Relaxed structures: Ti2N

A uniaxial stress strained Ti2N along [100]. Positive strain is tensile. The atoms and the rest of the lattice relaxed, so that the only stress is the imposed one.

Ti2N (P42/mnm), -3% uniaxial strain along [100], relaxed in PBE:
{"group": "Pnnm", "cell": {"a": 4.804, "b": 5.044, "c": 3.039}, "sites": [["N", "2a", 0, 0, 0], ["Ti", "4g", 0.2172, 0.8108, 0.5]]}

Ti2N (P42/mnm), -1.5% uniaxial strain along [100], relaxed in PBE:
{"group": "Pnnm", "cell": {"a": 4.879, "b": 4.998, "c": 3.037}, "sites": [["N", "2a", 0, 0, 0], ["Ti", "4g", 0.2106, 0.8044, 0.5]]}

Ti2N (P42/mnm), +1.5% uniaxial strain along [100], relaxed in PBE:
{"group": "Pnnm", "cell": {"a": 4.909, "b": 5.027, "c": 3.028}, "sites": [["N", "2a", 0, 0, 0], ["Ti", "4g", 0.2103, 0.8047, 0.5]]}

Ti2N (P42/mnm), +3% uniaxial strain along [100], relaxed in PBE:
{"group": "Pnnm", "cell": {"a": 4.869, "b": 5.102, "c": 3.02}, "sites": [["N", "2a", 0, 0, 0], ["Ti", "4g", 0.2161, 0.8111, 0.5]]}

Ti2N (P42/mnm), +3% uniaxial strain along [100], other dimensions held, relaxed in PBE:
{"group": "Pnnm", "cell": {"a": 4.953, "b": 5.102, "c": 3.033}, "sites": [["N", "2a", 0, 0, 0], ["Ti", "4g", 0.2106, 0.8067, 0.5]]}
